MgSc5Se6 (C2/m)

The starting structure is a calculated one from the Alexandria database (agm006137162).

Structure relaxed by r2SCAN in our DFT code. Also run on that structure: the hybrid HSE06 (our DFT code). Relaxed separately: PBEsol (our DFT code) and the machine-learned potential PET-OMat-S.

Computing times, on virtual CPUs of a shared AMD EPYC server
Method | k-points | One run
r2SCAN (our DFT code) | 6×6×6 | 70 s on 2 CPUs
r2SCAN (VASP) | 6×6×6 | not given
PBEsol (our DFT code) | 6×6×6 | 90 s on 1 CPU
r2SCAN+D3(BJ)-ATM (our DFT code) | 6×6×6 | 75 s on 1 CPU
HSE06 (our DFT code) | 6×6×6 | 2.2 min on 12 CPUs
PET-OMat-S | n/a | under 1 s on 1 CPU
One run is the wall time to compute the 12-atom cell from scratch, at fixed geometry with those k-points, plus any analysis of its bands, orbitals and charges, which differs between methods.

HSE06 tends to make a metal's bands too wide and its moments too large, so a GGA is often nearer to measurement. The density of states is a broadened average over interpolated bands, and can be 20% or more from the value at the Fermi level itself.

The crystal is monoclinic (C2/m). Its primitive cell in extended XYZ format, in Å:
12
Lattice="3.3428 -5.8041 -0.0001 3.3428 5.8041 -0.0001 -2.2277 0 6.3042" pbc="T T T"
Mg 0 0 0
Sc 2.229 0 3.152
Sc 3.343 -1.939 0
Sc 3.343 1.939 0
Sc 2.229 -3.87 3.152
Sc 2.229 3.87 3.152
Se -0.046 0 4.762
Se 4.504 0 1.542
Se 1.094 1.9 1.564
Se 3.363 -1.9 4.74
Se 3.363 1.9 4.74
Se 1.094 -1.9 1.564

Formation energy (eV/atom): r2SCAN gives −1.734, PBEsol gives −1.582, PET-OMat-S gives −1.495
Volume per atom (Å³): r2SCAN gives 20.39, PBEsol gives 19.72, PET-OMat-S gives 20.68
Bulk modulus (GPa): PBEsol gives 85, PET-OMat-S gives 77
Density of states within 0.4 eV of E_F (states/eV per atom): r2SCAN gives 0.55, HSE06 gives 0.43, PBEsol gives 0.54
Shear modulus (GPa): PBEsol gives 42, PET-OMat-S gives 33
Debye temperature from elasticity (K): PBEsol gives 354, PET-OMat-S gives 315
Highest phonon at Γ (cm⁻¹): PBEsol gives 255, PET-OMat-S gives 239

It has no band gap in r2SCAN, and the states at the Fermi level are mainly Sc d. It has none in HSE06 either.

At 0 K, PBEsol finds no imaginary vibration at the zone centre.